Relaxed structures: LiF

One point defect at a time was put into LiF: Li vacancy; F vacancy; Li interstitial. The perfect cell has 54 atoms. Its lattice was held, and the atoms relaxed.

A neutral Li vacancy in LiF (Fm-3m), 54-atom cell, spin-polarized, relaxed in PBEsol:
53
Lattice="0 6.0116 6.0116 6.0116 0 6.0116 6.0116 6.0116 0" pbc="T T T"
F 2.006 2 1.99
F 4.012 4.006 1.99
F 6.013 6.009 2.093
Li 2.005 1.999 4.001
F 4.012 2 3.994
F 2.007 4.006 3.996
Li 4.013 4.005 3.994
F 6.015 4.007 3.997
F 4.013 6.01 3.997
Li 6.011 6.007 4.015
F 8.016 6.01 3.998
Li 4.015 8.01 3.999
F 6.016 8.013 3.998
Li 4.051 1.957 5.996
F 6.013 2.103 6
Li 1.965 4.049 6.001
F 4.012 4.008 5.998
Li 6.015 4.026 6.003
F 8.016 4.007 6
F 2.107 6.011 6
Li 4.028 6.009 5.999
F 6.014 6.01 5.999
Li 7.998 6.01 6.004
F 9.922 6.009 5.999
F 4.014 8.012 5.998
Li 6.014 7.995 6
F 8.018 8.011 6.001
F 6.015 9.917 5.999
Li 6.011 1.958 7.961
Li 4.012 4.006 7.999
F 6.015 4.009 8.002
Li 8.014 4.003 8.004
Li 1.961 6.009 7.964
F 4.013 6.009 8.001
Li 6.015 6.014 7.989
F 8.017 6.01 8.002
Li 10.061 6.009 7.959
Li 4.012 8.01 7.997
F 6.015 8.011 8.001
Li 8.019 8.016 8.008
F 10.024 8.013 8.003
F 8.017 10.019 8.003
Li 6.013 10.059 7.961
F 6.014 6.01 9.907
Li 4.049 6.011 10.045
Li 7.975 6.003 10.048
F 8.018 8.012 10.008
Li 8.018 10.017 10.013
F 10.023 10.018 10.007
Li 6.01 4.045 10.05
Li 6.015 7.971 10.051
Li 7.972 7.966 12.011
Li 10.063 10.061 12.011

A neutral F vacancy in LiF (Fm-3m), 54-atom cell, spin-polarized, relaxed in PBEsol:
{"group": "Fm-3m", "cell": {"a": 12.023}, "sites": [["F", "24e", 0, 0, 0.1665], ["F", "32f", 0.1666, 0.1666, 0.1666], ["F", "48i", 0, 0.1672, 0.3328], ["Li", "4a", 0, 0, 0], ["Li", "24e", 0, 0, 0.3299], ["Li", "32f", 0.1665, 0.1665, 0.3335], ["Li", "48h", 0, 0.1669, 0.1669]]}

A neutral Li interstitial in LiF (Fm-3m), 54-atom cell, relaxed in PBEsol:
{"group": "F-43m", "cell": {"a": 12.023}, "sites": [["F", "4c", 0.25, 0.25, 0.25], ["F", "16e", 0.0833, 0.0833, 0.5833], ["F", "16e", 0.0842, 0.0842, 0.9158], ["F", "24g", 0.0831, 0.25, 0.75], ["F", "48h", 0.0847, 0.0847, 0.2526], ["Li", "4a", 0, 0, 0], ["Li", "4d", 0.25, 0.25, 0.75], ["Li", "16e", 0.0827, 0.0827, 0.4173], ["Li", "16e", 0.102, 0.102, 0.102], ["Li", "24g", 0.082, 0.25, 0.25], ["Li", "48h", 0.0841, 0.0841, 0.7484]]}
